Crystal record: Ta3TiV4Si4 (I4mm)

This crystal was derived from HfVSi (P4/nmm) by replacing Hf by Ta, then replacing 25% of the Ta by Ti in an ordered pattern.

r2SCAN: meta-GGA DFT (VASP), gave the structure
PBEsol: plane-wave DFT (GPAW), relaxed for itself
PET-MAD-S 1.6: machine-learned potential, relaxed for itself

Computing times, on virtual CPUs of a shared Intel Xeon server
Method | k-points | One run
r2SCAN (VASP) | 6×6×6 | not given
r2SCAN (GPAW) | 6×6×6 | 9 min on 8 CPUs
PBEsol (GPAW) | 6×6×6 | 4.2 min on 8 CPUs
MS1 (VASP) | 6×6×6 | not given
PET-MAD-S 1.6 | n/a | under 1 s on 1 CPU
One run is the wall time to compute the 12-atom cell from scratch, at fixed geometry with those k-points, plus any analysis of its bands, orbitals and charges, which differs between methods.

The density of states is a broadened average over interpolated bands, and can be 20% or more from the value at the Fermi level itself.

The crystal is tetragonal (I4mm). Its primitive cell in POSCAR format:
Ta3TiV4Si4
1.0
-3.5324 3.5324 0
-3.5324 -3.5324 0
3.5324 0 6.967
Si V Ti Ta
4 4 1 3
Direct
0.1201 0.1201 0.7403
0.6212 0.6212 0.7425
0.3795 0.8795 0.259
0.8795 0.3795 0.259
0.0001 0.0001 0.0002
0.5002 0.5002 0.0002
0.0001 0.5002 0.0002
0.5002 0.0001 0.0002
0.931 0.931 0.362
0.4317 0.4317 0.3634
0.5683 0.0683 0.6365
0.0683 0.5683 0.6365

Property | r2SCAN | PBEsol | PET-MAD-S 1.6
Formation energy (eV/atom) | −0.661 | −0.650 | −0.668
Volume per atom (Å³) | 14.49 | 14.33 | 14.43
Bulk modulus (GPa) | n/a | n/a | 177
Density of states within 0.4 eV of E_F (states/eV per atom) | 0.49 | 0.53 | n/a

It has no band gap in r2SCAN, and the states at the Fermi level are mainly V d and Ta d.

At 0 K, PET-MAD-S 1.6 finds no imaginary vibration in a supercell of 48 atoms.